Relaxed structures: NaAlSi

In NaAlSi, every Al atom was replaced by Ga or Cd. Each began in the structure of NaAlSi, and the atoms and the lattice relaxed within its symmetry.

NaGaSi (P4/nmm), relaxed in LDA (CP2K):
{"group": "P4/nmm", "origin": 2, "cell": {"a": 4.102, "c": 7.124}, "sites": [["Ga", "2a", 0.25, 0.75, 0], ["Na", "2c", 0.25, 0.25, 0.3566], ["Si", "2c", 0.25, 0.25, 0.7871]]}

NaCdSi (P4/nmm), relaxed in r2SCAN (VASP):
{"group": "P4/nmm", "origin": 2, "cell": {"a": 4.268, "c": 7.528}, "sites": [["Cd", "2a", 0.25, 0.75, 0], ["Na", "2c", 0.25, 0.25, 0.3587], ["Si", "2c", 0.25, 0.25, 0.7676]]}

NaCdSi (P4/nmm), relaxed in PBEsol (VASP):
{"group": "P4/nmm", "origin": 2, "cell": {"a": 4.235, "c": 7.501}, "sites": [["Cd", "2a", 0.25, 0.75, 0], ["Na", "2c", 0.25, 0.25, 0.3594], ["Si", "2c", 0.25, 0.25, 0.7679]]}

NaCdSi (P4/nmm), relaxed in LDA (CP2K):
{"group": "P4/nmm", "origin": 2, "cell": {"a": 4.236, "c": 7.208}, "sites": [["Cd", "2a", 0.25, 0.75, 0], ["Na", "2c", 0.25, 0.25, 0.3482], ["Si", "2c", 0.25, 0.25, 0.7635]]}

NaCdSi (P4/nmm), held on the lattice of NaAlSi, relaxed in r2SCAN (VASP):
{"group": "P4/nmm", "origin": 2, "cell": {"a": 4.108, "c": 7.298}, "sites": [["Cd", "2a", 0.25, 0.75, 0], ["Na", "2c", 0.25, 0.25, 0.3606], ["Si", "2c", 0.25, 0.25, 0.7579]]}

NaCdSi (P4/nmm), held on the lattice of NaAlSi, relaxed in PBEsol (VASP):
{"group": "P4/nmm", "origin": 2, "cell": {"a": 4.106, "c": 7.297}, "sites": [["Cd", "2a", 0.25, 0.75, 0], ["Na", "2c", 0.25, 0.25, 0.3599], ["Si", "2c", 0.25, 0.25, 0.759]]}

NaCdSi (P4/nmm), held on the lattice of NaAlSi, relaxed in LDA (CP2K):
{"group": "P4/nmm", "origin": 2, "cell": {"a": 4.067, "c": 7.212}, "sites": [["Cd", "2a", 0.25, 0.75, 0], ["Na", "2c", 0.25, 0.25, 0.3529], ["Si", "2c", 0.25, 0.25, 0.7551]]}
